Relaxed structures: YSeF

In YSeF, every Se atom was replaced by S or Te. Each began in the structure of YSeF, and the atoms and the lattice relaxed within its symmetry.

YSeF (P63mc), relaxed in r2SCAN (our DFT code):
{"group": "P6_3mc", "cell": {"a": 4.008, "c": 9.032}, "sites": [["F", "2a", 0, 0, 0.0723], ["Se", "2b", "1/3", "2/3", 0.3344], ["Y", "2b", "1/3", "2/3", 0.0168]]}

YSeF (P63mc), relaxed in PBEsol (VASP):
{"group": "P6_3mc", "cell": {"a": 3.962, "c": 8.993}, "sites": [["F", "2a", 0, 0, 0.0732], ["Se", "2b", "1/3", "2/3", 0.3334], ["Y", "2b", "1/3", "2/3", 0.0167]]}

YSeF (P63mc), relaxed in PBEsol+D3(BJ) (our DFT code):
{"group": "P6_3mc", "cell": {"a": 3.925, "c": 8.927}, "sites": [["F", "2a", 0, 0, 0.0746], ["Se", "2b", "1/3", "2/3", 0.3322], ["Y", "2b", "1/3", "2/3", 0.0166]]}

YSeF (P63mc), relaxed in SCAN+rVV10 (VASP):
{"group": "P6_3mc", "cell": {"a": 3.991, "c": 8.992}, "sites": [["F", "2a", 0, 0, 0.0726], ["Se", "2b", "1/3", "2/3", 0.3338], ["Y", "2b", "1/3", "2/3", 0.017]]}

YSF (P63mc), relaxed in r2SCAN (our DFT code):
{"group": "P6_3mc", "cell": {"a": 3.958, "c": 8.522}, "sites": [["F", "2a", 0, 0, 0.0738], ["S", "2b", "1/3", "2/3", 0.3362], ["Y", "2b", "1/3", "2/3", 0.0133]]}

YSF (P63mc), relaxed in PBEsol (VASP):
{"group": "P6_3mc", "cell": {"a": 3.919, "c": 8.462}, "sites": [["F", "2a", 0, 0, 0.0746], ["S", "2b", "1/3", "2/3", 0.3356], ["Y", "2b", "1/3", "2/3", 0.0132]]}

YSF (P63mc), relaxed in PBEsol+D3(BJ) (our DFT code):
{"group": "P6_3mc", "cell": {"a": 3.888, "c": 8.41}, "sites": [["F", "2a", 0, 0, 0.0759], ["S", "2b", "1/3", "2/3", 0.3345], ["Y", "2b", "1/3", "2/3", 0.0129]]}

YSF (P63mc), relaxed in SCAN+rVV10 (VASP):
{"group": "P6_3mc", "cell": {"a": 3.942, "c": 8.485}, "sites": [["F", "2a", 0, 0, 0.0743], ["S", "2b", "1/3", "2/3", 0.3357], ["Y", "2b", "1/3", "2/3", 0.0134]]}

YTeF (P63mc), relaxed in PBEsol (VASP):
{"group": "P6_3mc", "cell": {"a": 4.039, "c": 9.923}, "sites": [["F", "2a", 0, 0, 0.0711], ["Te", "2b", "1/3", "2/3", 0.3304], ["Y", "2b", "1/3", "2/3", 0.0218]]}

YTeF (P63mc), relaxed in PBEsol+D3(BJ) (our DFT code):
{"group": "P6_3mc", "cell": {"a": 3.993, "c": 9.838}, "sites": [["F", "2a", 0, 0, 0.0726], ["Te", "2b", "1/3", "2/3", 0.329], ["Y", "2b", "1/3", "2/3", 0.0218]]}

YTeF (P63mc), relaxed in SCAN+rVV10 (VASP):
{"group": "P6_3mc", "cell": {"a": 4.08, "c": 9.929}, "sites": [["F", "2a", 0, 0, 0.0703], ["Te", "2b", "1/3", "2/3", 0.331], ["Y", "2b", "1/3", "2/3", 0.0221]]}

YTeF (P63mc), held on the lattice of YSeF, relaxed in r2SCAN (our DFT code):
{"group": "P6_3mc", "cell": {"a": 4.008, "c": 9.031}, "sites": [["F", "2a", 0, 0, 0.0734], ["Te", "2b", "1/3", "2/3", 0.3292], ["Y", "2b", "1/3", "2/3", 0.0208]]}

YTeF (P63mc), held on the lattice of YSeF, relaxed in PBEsol (VASP):
{"group": "P6_3mc", "cell": {"a": 3.962, "c": 8.992}, "sites": [["F", "2a", 0, 0, 0.0744], ["Te", "2b", "1/3", "2/3", 0.3282], ["Y", "2b", "1/3", "2/3", 0.0208]]}

YTeF (P63mc), held on the lattice of YSeF, relaxed in PBEsol+D3(BJ) (our DFT code):
{"group": "P6_3mc", "cell": {"a": 3.925, "c": 8.929}, "sites": [["F", "2a", 0, 0, 0.0757], ["Te", "2b", "1/3", "2/3", 0.3273], ["Y", "2b", "1/3", "2/3", 0.0204]]}

YTeF (P63mc), held on the lattice of YSeF, relaxed in SCAN+rVV10 (VASP):
{"group": "P6_3mc", "cell": {"a": 3.991, "c": 8.993}, "sites": [["F", "2a", 0, 0, 0.0738], ["Te", "2b", "1/3", "2/3", 0.3288], ["Y", "2b", "1/3", "2/3", 0.0209]]}
